AgCo4NiGa2 (R-3m)

AgCo4NiGa2 was built from RuCo4NiAl2 (R-3m; itself made from Co2NiAl by substitution) by replacing Al by Ga, then replacing Ru by Ag.

r2SCAN: meta-GGA DFT (VASP), gave the structure
PBEsol: plane-wave DFT (VASP), relaxed for itself
SevenNet-l3i5: machine-learned potential, relaxed for itself

Computing times, on virtual CPUs of a shared AMD EPYC server
Method | k-points | One run
r2SCAN (VASP) | 11×11×11 | not given
PBEsol (VASP) | 11×11×11 | not given
SevenNet-l3i5 | n/a | 1.2 s on 1 CPU
PBEsol+DMFT (w2dynamics) | 10×10×10 | 14 min on 16 CPUs
One run is the wall time to compute the 8-atom cell from scratch, at fixed geometry with those k-points, plus any analysis of its bands, orbitals and charges, which differs between methods. DMFT's k-points and times are for primitive cells, which can have fewer atoms, and one run covers its bands and all the iterations of its loop.

A machine-learned potential finds that this structure, once disturbed, distorts and gains at least 37 meV per atom. r2SCAN tends to overstate a metal's moments. The density of states is a broadened average over interpolated bands, and can be 20% or more from the value at the Fermi level itself. The spins were started parallel, and another order may lie lower.

The crystal is trigonal (R-3m). Its primitive cell in JSON:
{"lattice_angstrom": [[2.0377, 3.5294, 0.0], [-2.0377, 3.5294, 0.0], [0.0, -2.3529, 6.7746]], "species": ["Ga", "Ga", "Co", "Co", "Co", "Co", "Ni", "Ag"], "fractional": [[0.2471, 0.2471, 0.7413], [0.7529, 0.7529, 0.2587], [0.6164, 0.6164, 0.8491], [0.3836, 0.3836, 0.1509], [0.1275, 0.1275, 0.3826], [0.8725, 0.8725, 0.6174], [0.5, 0.5, 0.5], [0.0, 0.0, 0.0]]}

At 0 K, SevenNet-l3i5 finds almost no stiffness against one strain. In r2SCAN it is unstable against its elements.

Property | Method and value
Formation energy (eV/atom) | r2SCAN gives 0.100, PBEsol gives 0.020, SevenNet-l3i5 gives 0.032
Spin moment per atom (μB) | r2SCAN gives 0.73, PBEsol gives 0.48
Volume per atom (Å³) | r2SCAN gives 12.18, PBEsol gives 11.76, SevenNet-l3i5 gives 12.54
Density of states at E_F (states/eV per atom) | r2SCAN gives 0.84, PBEsol gives 1.02

It has no band gap in r2SCAN, and the states at the Fermi level are mainly Co d. Dynamical mean-field theory (PBEsol+DMFT in w2dynamics; U = 7.3 eV and J = 0.88 eV on Co d; U = 8.5 eV and J = 0.93 eV on Ni d) describes the paramagnet at 600 K. Such results depend on U and J. The paramagnet is a Fermi liquid. It has a mass enhancement of 2.1 and no large unscreened d moment.